Relaxed structures: TiGa3

Biaxial strain was applied to TiGa3 in the (100) plane. Positive strain is tensile. The atoms and the rest of the lattice relaxed, so that the only stress is the imposed one.

TiGa3 (I4/mmm), -0.8% biaxial strain in the (100) plane, relaxed in PBEsol (Quantum ESPRESSO) (doubtful):
{"group": "Immm", "cell": {"a": 3.713, "b": 3.765, "c": 8.602}, "sites": [["Ga", "2c", 0, 0, 0.5], ["Ga", "4j", 0, 0.5, 0.2501], ["Ti", "2a", 0, 0, 0]]}

TiGa3 (I4/mmm), +0.8% biaxial strain in the (100) plane, relaxed in PBEsol (Quantum ESPRESSO) (doubtful):
{"group": "Immm", "cell": {"a": 3.723, "b": 3.773, "c": 8.741}, "sites": [["Ga", "2c", 0, 0, 0.5], ["Ga", "4j", 0, 0.5, 0.2501], ["Ti", "2a", 0, 0, 0]]}

TiGa3 (I4/mmm), +1.6% biaxial strain in the (100) plane, relaxed in PBEsol (Quantum ESPRESSO) (doubtful):
{"group": "Immm", "cell": {"a": 3.703, "b": 3.803, "c": 8.81}, "sites": [["Ga", "2c", 0, 0, 0.5], ["Ga", "4j", 0, 0.5, 0.2503], ["Ti", "2a", 0, 0, 0]]}

TiGa3 (I4/mmm), +1.6% biaxial strain in the (100) plane, other dimensions held, relaxed in PBEsol (Quantum ESPRESSO) (doubtful):
{"group": "Immm", "cell": {"a": 3.743, "b": 3.803, "c": 8.81}, "sites": [["Ga", "2c", 0, 0, 0.5], ["Ga", "4j", 0, 0.5, 0.2502], ["Ti", "2a", 0, 0, 0]]}
